Relaxed structures: ScAg4

The amount of Pb in ScAg4 was varied, by putting it in place of one Ag atom in cells of 30, 20 and 5 atoms. In each cell the atoms and the lattice relaxed.

ScAg4 (I4/m), relaxed in r2SCAN (our DFT code):
{"group": "I4/m", "cell": {"a": 6.607, "c": 4.064}, "sites": [["Ag", "8h", 0.0996, 0.6995, 0.5], ["Sc", "2a", 0, 0, 0]]}

ScAg4 (I4/m), relaxed in vdW-DF3-opt1 (Quantum ESPRESSO):
{"group": "I4/m", "cell": {"a": 6.534, "c": 4.038}, "sites": [["Ag", "8h", 0.0998, 0.6997, 0.5], ["Sc", "2a", 0, 0, 0]]}

ScAg4 (I4/m), relaxed in HSE06 (our DFT code):
{"group": "I4/m", "cell": {"a": 6.655, "c": 4.082}, "sites": [["Ag", "8h", 0.0999, 0.6995, 0.5], ["Sc", "2a", 0, 0, 0]]}

ScAg4 (I4/m), relaxed in HISS (our DFT code):
{"group": "I4/m", "cell": {"a": 6.653, "c": 4.086}, "sites": [["Ag", "8h", 0.0997, 0.6993, 0.5], ["Sc", "2a", 0, 0, 0]]}

Pb substituting for Ag in ScAg4 (I4/m), 4.17% Pb, relaxed in r2SCAN (our DFT code):
30
Lattice="-3.3046 3.3136 -6.1785 3.3046 -3.3136 -6.1785 -6.6284 -6.6465 0" pbc="T T T"
Ag -0.66 -1.991 -10.283
Ag -6.01 -4.643 -10.23
Sc -3.29 -3.252 -10.246
Ag -5.263 -2.655 -8.292
Ag -3.98 -5.305 -8.219
Ag -7.975 -4.038 -8.25
Ag -1.327 -3.954 -8.23
Ag 1.328 -2.679 -8.243
Ag -2.652 -1.318 -8.22
Sc 0.004 -0.046 -8.222
Ag -4.63 -7.338 -6.178
Ag -2.016 -5.899 -6.178
Ag -5.943 -4.727 -6.178
Ag 0.643 -4.652 -6.178
Sc 3.243 -3.371 -6.178
Sc -3.319 -3.31 -6.178
Pb -7.294 -2.003 -6.178
Ag -0.651 -2.003 -6.178
Ag -4.589 -0.622 -6.178
Ag -1.974 0.645 -6.178
Ag -3.98 -5.305 -4.138
Ag -7.975 -4.038 -4.107
Ag -1.327 -3.954 -4.127
Ag -5.263 -2.655 -4.065
Ag 1.328 -2.679 -4.114
Ag -2.652 -1.318 -4.137
Sc 0.004 -0.046 -4.135
Ag -6.01 -4.643 -2.127
Sc -3.29 -3.252 -2.111
Ag -0.66 -1.991 -2.073

Pb substituting for Ag in ScAg4 (I4/m), 4.17% Pb, relaxed in PBEsol (our DFT code):
30
Lattice="-3.2652 3.272 -6.1252 3.2652 -3.272 -6.1252 -6.5513 -6.5649 0" pbc="T T T"
Ag -5.935 -4.589 -10.15
Sc -3.252 -3.213 -10.155
Ag -0.654 -1.967 -10.196
Ag -3.932 -5.244 -8.153
Ag -7.878 -3.983 -8.175
Ag -1.312 -3.907 -8.159
Ag -5.203 -2.625 -8.219
Ag 1.307 -2.642 -8.173
Sc 0.004 -0.039 -8.154
Ag -2.62 -1.299 -8.148
Ag -4.576 -7.246 -6.125
Ag -1.994 -5.837 -6.125
Ag -5.87 -4.665 -6.125
Ag 0.631 -4.595 -6.125
Sc -3.278 -3.271 -6.125
Sc 3.194 -3.327 -6.125
Pb -7.2 -1.987 -6.125
Ag -0.644 -1.976 -6.125
Ag -4.54 -0.62 -6.125
Ag -1.952 0.643 -6.125
Ag -3.932 -5.244 -4.098
Ag -7.878 -3.983 -4.075
Ag -1.312 -3.907 -4.092
Ag 1.307 -2.642 -4.077
Ag -2.62 -1.299 -4.102
Sc 0.004 -0.039 -4.096
Ag -5.203 -2.625 -4.032
Ag -5.935 -4.589 -2.1
Sc -3.252 -3.213 -2.095
Ag -0.654 -1.967 -2.055

Pb substituting for Ag in ScAg4 (I4/m), 4.17% Pb, relaxed in HSE06 (our DFT code):
30
Lattice="-3.324 3.3347 -6.2103 3.324 -3.3347 -6.2103 -6.6687 -6.6901 0" pbc="T T T"
Ag -6.04 -4.676 -10.285
Sc -3.309 -3.272 -10.295
Ag -0.663 -2.001 -10.336
Ag -4.004 -5.339 -8.252
Ag -8.021 -4.058 -8.286
Ag -1.334 -3.981 -8.273
Ag -5.299 -2.673 -8.332
Ag 1.341 -2.693 -8.288
Ag -2.67 -1.33 -8.259
Sc 0.001 -0.048 -8.262
Ag -4.664 -7.385 -6.21
Ag -2.018 -5.945 -6.21
Ag -5.987 -4.753 -6.21
Ag 0.649 -4.681 -6.21
Sc 3.265 -3.393 -6.21
Sc -3.336 -3.336 -6.21
Pb -7.337 -2.015 -6.21
Ag -0.655 -2.016 -6.21
Ag -4.63 -0.632 -6.21
Ag -1.992 0.646 -6.21
Ag -4.004 -5.339 -4.168
Ag -2.67 -1.33 -4.161
Sc 0.001 -0.048 -4.158
Ag -8.021 -4.058 -4.134
Ag -1.334 -3.981 -4.148
Ag -5.299 -2.673 -4.088
Ag 1.341 -2.693 -4.132
Ag -6.04 -4.676 -2.135
Sc -3.309 -3.272 -2.126
Ag -0.663 -2.001 -2.084

Pb substituting for Ag in ScAg4 (I4/m), 4.17% Pb, relaxed in HISS (our DFT code):
30
Lattice="-3.3222 3.3339 -6.2159 3.3222 -3.3339 -6.2159 -6.6647 -6.6882 0" pbc="T T T"
Ag -6.035 -4.673 -10.296
Sc -3.306 -3.271 -10.304
Ag -0.659 -2.003 -10.345
Ag -4.001 -5.339 -8.255
Ag -8.012 -4.051 -8.293
Ag -1.331 -3.978 -8.28
Ag -5.302 -2.675 -8.339
Ag 1.341 -2.694 -8.297
Ag -2.673 -1.33 -8.266
Sc 0 -0.05 -8.269
Ag -4.66 -7.38 -6.216
Ag -2.016 -5.948 -6.216
Ag -5.991 -4.747 -6.216
Ag 0.648 -4.675 -6.216
Sc -3.334 -3.336 -6.216
Pb -7.33 -2.012 -6.216
Ag -0.653 -2.019 -6.216
Ag -4.632 -0.632 -6.216
Ag -1.996 0.641 -6.216
Sc -3.377 3.276 -6.216
Ag -4.001 -5.339 -4.177
Ag -1.331 -3.978 -4.152
Ag -2.673 -1.33 -4.166
Sc 0 -0.05 -4.163
Ag -8.012 -4.051 -4.139
Ag -5.302 -2.675 -4.093
Ag 1.341 -2.694 -4.135
Ag -6.035 -4.673 -2.135
Sc -3.306 -3.271 -2.128
Ag -0.659 -2.003 -2.087

Pb substituting for Ag in ScAg4 (I4/m), 6.25% Pb, relaxed in r2SCAN (our DFT code):
20
Lattice="-0.0098 -6.6652 -4.1358 -0.0098 -6.6652 4.1358 -6.6354 -0.0098 -4.1358" pbc="T T T"
Ag -4.669 -7.368 -6.18
Ag -6.032 -4.66 -6.137
Ag -5.334 -9.272 -4.136
Ag -2.673 -8.022 -4.136
Ag -3.99 -5.347 -4.136
Ag -5.306 -2.676 -4.136
Ag -0.671 -8.657 -2.061
Ag -4.669 -7.368 -2.092
Ag -1.963 -6.023 -2.13
Ag -6.032 -4.66 -2.135
Sc -3.298 -3.306 -2.133
Sc -3.308 -9.972 -2.003
Ag -1.316 -10.68 0
Ag -2.636 -8.044 0
Sc -0.037 -6.678 0
Pb -3.989 -5.332 0
Ag -1.31 -3.941 0
Sc -0.039 -0.041 0
Ag -0.671 -8.657 2.061
Ag -1.963 -6.023 2.13

Pb substituting for Ag in ScAg4 (I4/m), 6.25% Pb, relaxed in PBEsol (our DFT code):
20
Lattice="-0.0107 -6.5782 -4.1041 -0.0107 -6.5782 4.1041 -6.5525 -0.0107 -4.1041" pbc="T T T"
Ag -4.611 -7.266 -6.135
Ag -5.95 -4.599 -6.095
Ag -5.27 -9.159 -4.104
Ag -2.644 -7.919 -4.104
Sc -0.058 -6.619 -4.104
Ag -3.94 -5.278 -4.104
Ag -5.243 -2.637 -4.104
Ag -4.611 -7.266 -2.074
Ag -1.943 -5.944 -2.112
Ag -5.95 -4.599 -2.114
Sc -3.26 -3.261 -2.118
Sc -3.271 -9.839 -1.986
Ag -0.664 -8.548 -2.045
Ag -1.299 -10.541 0
Ag -2.603 -7.938 0
Sc -0.032 -6.588 0
Pb -3.933 -5.27 0
Ag -1.299 -3.898 0
Ag -0.664 -8.548 2.045
Ag -1.943 -5.944 2.112

Pb substituting for Ag in ScAg4 (I4/m), 6.25% Pb, relaxed in HSE06 (our DFT code):
20
Lattice="-0.0103 -6.7102 -4.1494 -0.0103 -6.7102 4.1494 -6.683 -0.0103 -4.1494" pbc="T T T"
Ag -4.701 -7.415 -6.213
Ag -6.072 -4.698 -6.161
Ag -5.362 -9.335 -4.149
Ag -2.694 -8.074 -4.149
Sc -0.056 -6.752 -4.149
Ag -4.015 -5.382 -4.149
Ag -5.346 -2.7 -4.149
Ag -0.677 -8.715 -2.066
Ag -4.701 -7.415 -2.085
Ag -1.978 -6.061 -2.13
Ag -6.072 -4.698 -2.138
Sc -3.32 -3.327 -2.142
Sc -3.33 -10.037 -2.007
Ag -1.331 -10.751 0
Ag -2.657 -8.092 0
Sc -0.034 -6.731 0
Pb -4.024 -5.363 0
Ag -1.328 -3.975 0
Ag -0.677 -8.715 2.066
Ag -1.978 -6.061 2.13

Pb substituting for Ag in ScAg4 (I4/m), 6.25% Pb, relaxed in HISS (our DFT code):
20
Lattice="-0.0098 -6.712 -4.1474 -0.0098 -6.712 4.1474 -6.6837 -0.0097 -4.1474" pbc="T T T"
Ag -4.698 -7.413 -6.214
Ag -6.074 -4.698 -6.161
Ag -5.362 -9.34 -4.147
Ag -2.696 -8.072 -4.147
Sc -0.056 -6.755 -4.147
Ag -4.013 -5.385 -4.147
Ag -5.349 -2.707 -4.147
Ag -0.673 -8.719 -2.065
Ag -4.698 -7.413 -2.081
Ag -1.98 -6.065 -2.126
Ag -6.074 -4.698 -2.134
Sc -3.319 -3.328 -2.14
Sc -3.329 -10.04 -2.007
Ag -1.331 -10.751 0
Ag -2.661 -8.088 0
Sc -0.032 -6.735 0
Pb -4.024 -5.363 0
Ag -1.326 -3.975 0
Ag -0.673 -8.719 2.065
Ag -1.98 -6.065 2.126

Pb substituting for Ag in ScAg4 (I4/m), 25% Pb, relaxed in r2SCAN (our DFT code):
5
Lattice="0 0 4.8997 3.073 3.9872 2.4499 -2.4977 3.4303 2.4499" pbc="T T T"
Ag 0.59 2.179 2.45
Ag -0.838 2.889 4.9
Ag 1.448 4.554 4.9
Sc -2.46 3.457 7.35
Pb -0.086 5.186 7.35

Pb substituting for Ag in ScAg4 (I4/m), 25% Pb, relaxed in PBEsol (our DFT code):
5
Lattice="0 0 4.8443 3.0455 3.9472 2.4221 -2.4693 3.3912 2.4221" pbc="T T T"
Ag 0.588 2.158 2.422
Ag -0.825 2.858 4.844
Ag 1.431 4.501 4.844
Sc -2.432 3.418 7.266
Pb -0.079 5.132 7.266

Pb substituting for Ag in ScAg4 (I4/m), 25% Pb, relaxed in vdW-DF3-opt1 (Quantum ESPRESSO):
5
Lattice="0 0 4.8471 3.0457 3.9486 2.4235 -2.4709 3.3934 2.4235" pbc="T T T"
Ag 0.592 2.162 2.424
Ag -0.829 2.858 4.847
Ag 1.433 4.505 4.847
Sc -2.435 3.42 7.271
Pb -0.082 5.133 7.271

Pb substituting for Ag in ScAg4 (I4/m), 25% Pb, relaxed in HSE06 (our DFT code):
5
Lattice="0 0 4.9185 3.0835 4.0016 2.4592 -2.5073 3.4434 2.4592" pbc="T T T"
Ag 0.608 2.199 2.459
Ag -0.857 2.889 4.918
Ag 1.458 4.574 4.918
Sc -2.468 3.472 7.378
Pb -0.095 5.2 7.378

Pb substituting for Ag in ScAg4 (I4/m), 25% Pb, relaxed in HISS (our DFT code):
5
Lattice="0 0 4.9097 3.0842 3.9989 2.4548 -2.5028 3.4372 2.4548" pbc="T T T"
Ag 0.618 2.203 2.455
Ag -0.859 2.881 4.91
Ag 1.465 4.573 4.91
Sc -2.467 3.463 7.364
Pb -0.097 5.189 7.364
